Computed properties of TiMoPbC (P63mc)

This crystal was derived from TiVInC (P63mc) by replacing V by Mo, then replacing In by Pb.

Our DFT code relaxed the cell in r2SCAN, with our DFT code's soft PAW datasets, plane waves to 500 eV, Gaussian smearing of 0.1 eV. A copy was also relaxed with the hybrid HSE06 (our DFT code), PBEsol (our DFT code) and the machine-learned potential PET-OMat-S.

Computing times, on virtual CPUs of a shared AMD EPYC server
Method | k-points | One run
r2SCAN (our DFT code) | 14×14×3 | 70 s on 1 CPU
r2SCAN (VASP) | 14×14×3 | not given
PBEsol (our DFT code) | 14×14×3 | 44 s on 1 CPU
r2SCAN+SOC (our DFT code) | 14×14×3 | 2.8 min on 1 CPU
mTASK (VASP) | 14×14×3 | not given
HSE06 (our DFT code) | 11×11×3 | 52 s on 6 CPUs
HISS (our DFT code) | 11×11×3 | 57 s on 6 CPUs
PET-OMat-S | n/a | under 1 s on 1 CPU
One run is the wall time to compute the 8-atom cell from scratch, at fixed geometry with those k-points, plus any analysis of its bands, orbitals and charges, which differs between methods.

The formation energy's elemental references include diamond-cubic C. HSE06 tends to make a metal's bands too wide and its moments too large, so a GGA is often nearer to measurement. The density of states is a broadened average over interpolated bands, and can be 20% or more from the value at the Fermi level itself.

Formation energy (eV/atom): r2SCAN gives −0.340, HSE06 gives −0.320, PBEsol gives −0.330, PET-OMat-S gives −0.267
Volume per atom (Å³): r2SCAN gives 15.56, HSE06 gives 15.33, PBEsol gives 15.18, PET-OMat-S gives 15.70
Bulk modulus (GPa): PBEsol gives 136, PET-OMat-S gives 123
Density of states at E_F (states/eV per atom): r2SCAN gives 0.37, HSE06 gives 0.26, PBEsol gives 0.41
Shear modulus (GPa): PBEsol gives 72, PET-OMat-S gives 55
Debye temperature from elasticity (K): PBEsol gives 361, PET-OMat-S gives 319
Highest phonon at Γ (cm⁻¹): HSE06 gives 675, PBEsol gives 671, PET-OMat-S gives 606

It has no band gap in r2SCAN, and the states at the Fermi level are mainly Mo d and Ti d. It has none in HSE06 or HISS either.

At 0 K, PBEsol finds no imaginary vibration at the zone centre.

The crystal is hexagonal (P63mc). Its primitive cell in POSCAR format:
TiMoPbC
1.0
3.2588 0 0
-1.6294 2.8222 0
0 0 13.535
C Ti Mo Pb
2 2 2 2
Direct
0 0 0.4219
0 0 0.9219
0.3333 0.6667 0.9965
0.6667 0.3333 0.4965
0.3333 0.6667 0.3469
0.6667 0.3333 0.8469
0.3333 0.6667 0.6747
0.6667 0.3333 0.1747